Relaxed structures: MnFe3Co

Films of MnFe3Co with (010) faces were cut to different thicknesses. Each has the bulk's composition, and bare surfaces. Indices refer to the conventional cell of the ordered crystal (Imm2). The in-plane lattice was held at the bulk's, and all atoms relaxed.

The (010) surface of MnFe3Co (Imm2), 3.5 Å film, spin-polarized, relaxed in PBEsol:
10
Lattice="12.0946 0 0 0 2.4125 0 0 0 14.7425" pbc="T T F"
Mn 10.88 1.206 6.258
Fe 1.281 1.206 6.378
Fe 8.398 1.206 6.423
Fe 3.646 1.206 6.529
Co 6.031 1.206 6.63
Co 12.079 0 8.112
Fe 9.693 0 8.213
Fe 2.351 0 8.319
Fe 7.328 0 8.364
Mn 4.832 0 8.484

The (010) surface of MnFe3Co (Imm2), 5.2 Å film, spin-polarized, relaxed in PBEsol:
15
Lattice="12.0946 0 0 0 2.4125 0 0 0 16.4849" pbc="T T F"
Fe 3.625 1.206 6.318
Fe 8.426 1.206 6.339
Mn 10.914 1.206 6.328
Fe 1.247 1.206 6.375
Co 6.041 1.206 6.4
Fe 2.427 0 8.242
Mn 4.832 0 8.242
Fe 7.247 0 8.242
Fe 9.655 0 8.242
Co 12.09 0 8.242
Fe 1.247 1.206 10.11
Co 6.041 1.206 10.085
Fe 8.426 1.206 10.146
Fe 3.625 1.206 10.167
Mn 10.914 1.206 10.157

The (010) surface of MnFe3Co (Imm2), 7.0 Å film, spin-polarized, relaxed in PBEsol (doubtful):
20
Lattice="12.0946 0 0 0 2.4125 0 0 0 18.2274" pbc="T T F"
Fe 8.428 1.206 6.408
Mn 10.873 1.206 6.423
Fe 1.248 1.206 6.47
Fe 3.67 1.206 6.525
Co 6.077 1.206 6.511
Fe 2.443 0 8.224
Co 12.075 0 8.201
Mn 4.83 0 8.294
Fe 7.23 0 8.313
Fe 9.646 0 8.283
Fe 1.183 1.206 9.915
Fe 3.599 1.206 9.944
Mn 10.877 1.206 9.934
Co 6.028 1.206 10.026
Fe 8.49 1.206 10.003
Co 0.03 0 11.716
Fe 9.717 0 11.702
Fe 2.381 0 11.819
Mn 4.826 0 11.804
Fe 7.295 0 11.757
